Computed properties of Hg4SnSe2Te3 (R-3m)

Hg4SnSe2Te3 was modelled from Pb4SnSe2Te3 (R-3m; itself made from Pb4SnTe5 by substitution) by replacing Pb by Hg.

How was it computed?
We optimised the atoms and lattice with plane-wave r2SCAN in VASP, keeping the symmetry. For comparison we relaxed it with PBEsol (VASP).

Computing times, on virtual CPUs of a shared Intel Xeon server
Method | k-points | One run
r2SCAN (VASP) | 8×8×8 | 3.9 min on 12 CPUs
PBEsol (VASP) | 8×8×8 | 2.1 min on 6 CPUs
HSE06 (VASP) | 5×5×5 | 75 min on 16 CPUs
One run is the wall time to compute the 10-atom cell from scratch, at fixed geometry with those k-points, plus any analysis of its bands, orbitals and charges, which differs between methods.

A machine-learned potential finds that this structure, once disturbed, distorts and gains at least 47 meV per atom. The density of states is a broadened average over interpolated bands, and can be 20% or more from the value at the Fermi level itself.

Where are the atoms?
The crystal is trigonal (R-3m). Its primitive cell in JSON:
{"lattice_angstrom": [[-4.2427, 0.0, 0.0], [2.1214, -3.6743, 0.0], [2.1214, 1.2248, 17.3854]], "species": ["Se", "Se", "Sn", "Te", "Te", "Te", "Hg", "Hg", "Hg", "Hg"], "fractional": [[0.6046, 0.3023, 0.9069], [0.3954, 0.6977, 0.0931], [0.0, 0.0, 0.0], [0.0, 0.5, 0.5], [0.8061, 0.903, 0.7091], [0.1939, 0.097, 0.2909], [0.7958, 0.3979, 0.1937], [0.598, 0.799, 0.397], [0.402, 0.201, 0.603], [0.2042, 0.6021, 0.8063]]}

What is known of its stability?
At 0 K, the machine-learned potential PET-OMat-S finds it unstable, with imaginary vibration at the zone centre (down to 55i cm⁻¹).

What does the calculation predict?
Formation energy (eV/atom): r2SCAN gives −0.147, PBEsol gives −0.159
Volume per atom (Å³): r2SCAN gives 27.10, PBEsol gives 26.05
Density of states at E_F (states/eV per atom): r2SCAN gives 0.33, PBEsol gives 0.36

It has no band gap in r2SCAN. With 11×11×11 k-points in place of 8×8×8, r2SCAN gives a density of states at E_F of 0.39 states/eV per atom.